Relaxed structures: Ti3MoC3

Films of Ti3MoC3 with (001) faces were cut to different thicknesses. Each has the bulk's composition, and bare surfaces. Indices refer to the conventional cell of the ordered crystal (Cmcm). The in-plane lattice was held at the bulk's, and all atoms relaxed.

Ti3MoC3 (Cmcm), relaxed in PBEsol:
{"group": "Cmcm", "cell": {"a": 8.561, "b": 8.386, "c": 4.292}, "sites": [["C", "4c", 0, 0.1318, 0.75], ["C", "8g", 0.2489, 0.3755, 0.75], ["Mo", "4c", 0, 0.3875, 0.75], ["Ti", "4c", 0, 0.1194, 0.25], ["Ti", "8g", 0.2406, 0.1273, 0.75]]}

The (001) surface of Ti3MoC3 (Cmcm), 4.3 Å film, relaxed in r2SCAN:
14
Lattice="6.0383 -0.0166 0 -0.141 6.0367 0 0 0 15.1458" pbc="T T F"
C 5.217 2.27 6.412
C 2.162 5.263 6.412
C 5.16 5.267 6.448
Ti 0.709 0.723 6.559
Ti 3.814 0.678 6.555
Ti 0.6 3.828 6.555
Mo 3.713 3.791 6.739
Mo 2.184 2.23 8.406
Ti 5.298 2.193 8.59
Ti 2.083 5.342 8.59
Ti 5.189 5.297 8.587
C 0.737 0.753 8.698
C 3.735 0.757 8.734
C 0.68 3.75 8.734

The (001) surface of Ti3MoC3 (Cmcm), 4.3 Å film, relaxed in PBEsol:
14
Lattice="5.992 0.0002 0 -0.1232 5.9908 0 0 0 15.1458" pbc="T T F"
C 5.18 2.267 6.414
C 2.16 5.225 6.414
C 5.132 5.239 6.443
Ti 0.7 0.714 6.566
Ti 3.779 0.691 6.563
Ti 0.613 3.793 6.563
Mo 3.704 3.781 6.735
Mo 2.165 2.21 8.411
Ti 5.256 2.198 8.583
Ti 2.09 5.3 8.583
Ti 5.169 5.277 8.58
C 0.737 0.752 8.702
C 3.709 0.766 8.732
C 0.689 3.724 8.732

The (001) surface of Ti3MoC3 (Cmcm), 6.4 Å film, relaxed in r2SCAN:
21
Lattice="6.0383 -0.0166 0 -0.141 6.0367 0 0 0 17.2917" pbc="T T F"
C 5.193 2.267 6.391
C 2.16 5.238 6.391
C 5.142 5.249 6.467
Ti 0.68 0.694 6.568
Ti 3.807 0.66 6.569
Ti 0.582 3.819 6.569
Mo 3.69 3.767 6.791
C 3.75 0.741 8.646
C 0.753 0.769 8.646
Ti 5.287 2.202 8.646
Mo 2.252 2.299 8.646
C 0.663 3.764 8.646
Ti 2.092 5.332 8.646
Ti 5.175 5.283 8.646
Mo 3.69 3.767 10.5
Ti 0.68 0.694 10.723
Ti 3.807 0.66 10.722
Ti 0.582 3.819 10.722
C 5.142 5.249 10.825
C 5.193 2.267 10.901
C 2.16 5.238 10.901

The (001) surface of Ti3MoC3 (Cmcm), 6.4 Å film, relaxed in PBEsol:
21
Lattice="5.992 0.0002 0 -0.1232 5.9908 0 0 0 17.2917" pbc="T T F"
C 5.154 2.266 6.395
C 2.159 5.2 6.395
C 5.113 5.22 6.475
Ti 0.677 0.691 6.579
Ti 3.769 0.675 6.582
Ti 0.597 3.783 6.582
Mo 3.679 3.756 6.794
C 3.723 0.749 8.646
C 0.749 0.765 8.646
Ti 5.248 2.205 8.646
Mo 2.228 2.274 8.646
C 0.672 3.738 8.646
Ti 2.097 5.292 8.646
Ti 5.16 5.267 8.646
Mo 3.679 3.756 10.497
Ti 0.677 0.691 10.713
Ti 3.769 0.675 10.71
Ti 0.597 3.783 10.71
C 5.113 5.22 10.817
C 5.154 2.266 10.896
C 2.159 5.2 10.896

The (001) surface of Ti3MoC3 (Cmcm), 8.6 Å film, relaxed in r2SCAN:
28
Lattice="6.0383 -0.0166 0 -0.141 6.0367 0 0 0 19.4375" pbc="T T F"
C 5.209 2.27 6.359
C 2.162 5.255 6.359
Ti 0.688 0.703 6.547
C 5.146 5.253 6.471
Ti 3.817 0.664 6.569
Ti 0.585 3.83 6.569
Mo 3.679 3.755 6.726
C 3.76 0.741 8.645
C 0.774 0.791 8.632
Mo 2.301 2.349 8.59
C 0.663 3.775 8.645
Ti 5.303 2.203 8.667
Ti 2.094 5.348 8.667
Ti 5.182 5.29 8.659
Ti 0.716 0.73 10.779
Ti 3.804 0.672 10.771
C 5.234 2.245 10.792
Mo 3.596 3.671 10.847
Ti 0.594 3.817 10.771
C 5.123 5.23 10.805
C 2.137 5.279 10.792
Mo 2.218 2.265 12.712
Ti 5.312 2.19 12.869
Ti 5.209 5.317 12.891
Ti 2.08 5.356 12.869
C 0.751 0.767 12.967
C 3.735 0.765 13.078
C 0.688 3.75 13.078

The (001) surface of Ti3MoC3 (Cmcm), 8.6 Å film, relaxed in PBEsol:
28
Lattice="5.992 0.0002 0 -0.1232 5.9908 0 0 0 19.4375" pbc="T T F"
C 5.17 2.27 6.376
C 2.163 5.215 6.376
C 5.119 5.226 6.486
Ti 0.685 0.7 6.568
Ti 3.78 0.681 6.591
Ti 0.603 3.793 6.591
Mo 3.676 3.752 6.742
C 0.767 0.783 8.643
Mo 2.263 2.31 8.602
C 3.731 0.752 8.652
Ti 5.258 2.211 8.673
C 0.675 3.746 8.652
Ti 2.102 5.302 8.673
Ti 5.164 5.271 8.666
Ti 0.705 0.72 10.771
Ti 3.767 0.689 10.765
C 5.194 2.245 10.786
Mo 3.606 3.681 10.836
Ti 0.611 3.78 10.765
C 2.137 5.239 10.786
C 5.102 5.208 10.795
Mo 2.193 2.239 12.695
Ti 5.266 2.198 12.847
Ti 2.089 5.31 12.847
Ti 5.183 5.291 12.869
C 0.75 0.765 12.951
C 3.706 0.776 13.061
C 0.699 3.721 13.061

The (001) surface of Ti3MoC3 (Cmcm), 10.7 Å film, relaxed in r2SCAN:
35
Lattice="6.0383 -0.0166 0 -0.141 6.0367 0 0 0 21.5833" pbc="T T F"
C 5.202 2.268 6.358
C 2.16 5.248 6.358
Ti 0.678 0.692 6.537
C 5.142 5.249 6.457
Ti 3.809 0.662 6.558
Ti 0.583 3.822 6.558
Mo 3.681 3.758 6.71
C 3.755 0.74 8.627
C 0.772 0.788 8.628
Mo 2.311 2.359 8.642
C 0.662 3.77 8.627
Ti 5.174 5.281 8.647
Ti 5.307 2.195 8.663
Ti 2.086 5.351 8.663
Ti 3.806 0.65 10.792
Ti 0.703 0.718 10.792
C 5.227 2.242 10.792
Mo 3.564 3.638 10.792
Ti 0.571 3.819 10.792
C 5.108 5.215 10.792
C 2.133 5.272 10.792
Ti 5.307 2.195 12.92
Mo 2.311 2.359 12.942
Ti 5.174 5.281 12.936
Ti 2.086 5.351 12.92
C 3.755 0.74 12.956
C 0.772 0.788 12.955
C 0.662 3.77 12.956
Mo 3.681 3.758 14.873
Ti 0.678 0.692 15.047
Ti 3.809 0.662 15.025
Ti 0.583 3.822 15.025
C 5.142 5.249 15.126
C 5.202 2.268 15.225
C 2.16 5.248 15.225

The (001) surface of Ti3MoC3 (Cmcm), 10.7 Å film, relaxed in PBEsol:
35
Lattice="5.992 0.0002 0 -0.1232 5.9908 0 0 0 21.5833" pbc="T T F"
C 5.163 2.267 6.383
C 2.16 5.209 6.383
C 5.114 5.221 6.482
Ti 0.677 0.691 6.568
Ti 3.772 0.678 6.587
Ti 0.6 3.786 6.587
Mo 3.675 3.751 6.735
C 0.766 0.782 8.648
C 3.726 0.75 8.645
C 0.673 3.741 8.645
Ti 5.26 2.203 8.676
Mo 2.271 2.318 8.652
Ti 2.094 5.304 8.676
Ti 5.157 5.264 8.663
Ti 0.697 0.711 10.792
Ti 3.769 0.669 10.792
C 5.186 2.242 10.792
Mo 3.576 3.65 10.792
Ti 0.591 3.782 10.792
C 2.135 5.231 10.792
C 5.087 5.193 10.792
C 0.766 0.782 12.935
C 3.726 0.75 12.939
Ti 5.26 2.203 12.907
Mo 2.271 2.318 12.931
C 0.673 3.741 12.939
Ti 2.094 5.304 12.907
Ti 5.157 5.264 12.92
Mo 3.675 3.751 14.849
Ti 0.677 0.691 15.015
Ti 3.772 0.678 14.997
Ti 0.6 3.786 14.997
C 5.114 5.221 15.101
C 5.163 2.267 15.201
C 2.16 5.209 15.201
